Relaxed structures: PbGeI4

The amount of Al in PbGeI4 was varied, by putting it in place of one Pb atom in cells of 36 and 24 atoms. In each cell the atoms and the lattice relaxed.

PbGeI4 (C2/m), relaxed in r2SCAN+rVV10:
{"group": "C2/m", "cell": {"a": 14.217, "b": 4.364, "c": 7.689, "beta": 100.66}, "sites": [["Ge", "2d", 0, 0.5, 0.5], ["I", "4i", 0.1258, 0, 0.3932], ["I", "4i", 0.133, 0.5, 0.8563], ["Pb", "2a", 0, 0, 0]]}

PbGeI4 (C2/m), relaxed in rVV10:
{"group": "C2/m", "cell": {"a": 14.137, "b": 4.425, "c": 7.775, "beta": 100.83}, "sites": [["Ge", "2d", 0, 0.5, 0.5], ["I", "4i", 0.1296, 0, 0.3939], ["I", "4i", 0.1366, 0.5, 0.8588], ["Pb", "2a", 0, 0, 0]]}

Al substituting for Pb in PbGeI4 (C2/m), 16.7% Al, spin-polarized, relaxed in r2SCAN+rVV10:
{"group": "C2/m", "cell": {"a": 18.822, "b": 13.039, "c": 14.225, "beta": 127.5}, "sites": [["Al", "2a", 0, 0, 0], ["Ge", "4i", 0.25, 0.5, 0.2519], ["Ge", "8j", 0.246, 0.1649, 0.2451], ["I", "4i", 0.0694, 0, 0.701], ["I", "4i", 0.0723, 0.5, 0.2076], ["I", "4i", 0.1805, 0, 0.0596], ["I", "4i", 0.1988, 0.5, 0.5736], ["I", "8j", 0.0629, 0.1547, 0.1886], ["I", "8j", 0.0743, 0.3353, 0.7086], ["I", "8j", 0.1972, 0.3356, 0.0705], ["I", "8j", 0.1981, 0.1699, 0.5711], ["Pb", "2d", 0, 0.5, 0.5], ["Pb", "4g", 0, 0.3334, 0], ["Pb", "4h", 0, 0.1693, 0.5]]}

Al substituting for Pb in PbGeI4 (C2/m), 16.7% Al, spin-polarized, relaxed in rVV10:
{"group": "C2/m", "cell": {"a": 18.864, "b": 13.225, "c": 14.135, "beta": 126.78}, "sites": [["Al", "2a", 0, 0, 0], ["Ge", "4i", 0.2497, 0, 0.748], ["Ge", "8j", 0.2464, 0.1652, 0.2457], ["I", "4i", 0.0687, 0, 0.7037], ["I", "4i", 0.0709, 0.5, 0.2095], ["I", "4i", 0.1814, 0, 0.0567], ["I", "4i", 0.1988, 0.5, 0.5697], ["I", "8j", 0.0626, 0.1552, 0.1922], ["I", "8j", 0.0727, 0.335, 0.7106], ["I", "8j", 0.1976, 0.3356, 0.0672], ["I", "8j", 0.1981, 0.1697, 0.5673], ["Pb", "2d", 0, 0.5, 0.5], ["Pb", "4g", 0, 0.3334, 0], ["Pb", "4h", 0, 0.1694, 0.5]]}

Al substituting for Pb in PbGeI4 (C2/m), 25% Al, spin-polarized, relaxed in r2SCAN+rVV10:
{"group": "P-1", "cell": {"a": 9.627, "b": 9.635, "c": 11.486, "alpha": 114.71, "beta": 90.88, "gamma": 106.76}, "sites": [["Al", "1a", 0, 0, 0], ["Ge", "2i", 0.1236, 0.753, 0.6306], ["Ge", "2i", 0.3706, 0.2483, 0.8794], ["I", "2i", 0.039, 0.4308, 0.6445], ["I", "2i", 0.0839, 0.2972, 0.9619], ["I", "2i", 0.147, 0.1676, 0.2735], ["I", "2i", 0.2062, 0.0626, 0.6036], ["I", "2i", 0.2731, 0.9413, 0.9106], ["I", "2i", 0.3496, 0.8167, 0.2017], ["I", "2i", 0.4051, 0.6859, 0.5526], ["I", "2i", 0.4527, 0.5611, 0.8526], ["Pb", "1f", 0.5, 0, 0.5], ["Pb", "2i", 0.2529, 0.5005, 0.2526]]}

Al substituting for Pb in PbGeI4 (C2/m), 25% Al, spin-polarized, relaxed in rVV10:
{"group": "P-1", "cell": {"a": 9.657, "b": 9.661, "c": 11.546, "alpha": 114.0, "beta": 91.9, "gamma": 105.82}, "sites": [["Al", "1a", 0, 0, 0], ["Ge", "2i", 0.1239, 0.7526, 0.6303], ["Ge", "2i", 0.37, 0.249, 0.878], ["I", "2i", 0.0422, 0.4302, 0.6478], ["I", "2i", 0.0807, 0.3003, 0.96], ["I", "2i", 0.1503, 0.1656, 0.2762], ["I", "2i", 0.2034, 0.0653, 0.6003], ["I", "2i", 0.2768, 0.9392, 0.9119], ["I", "2i", 0.3457, 0.8175, 0.2005], ["I", "2i", 0.4093, 0.6838, 0.5539], ["I", "2i", 0.4494, 0.5639, 0.8506], ["Pb", "1f", 0.5, 0, 0.5], ["Pb", "2i", 0.2535, 0.4999, 0.2526]]}
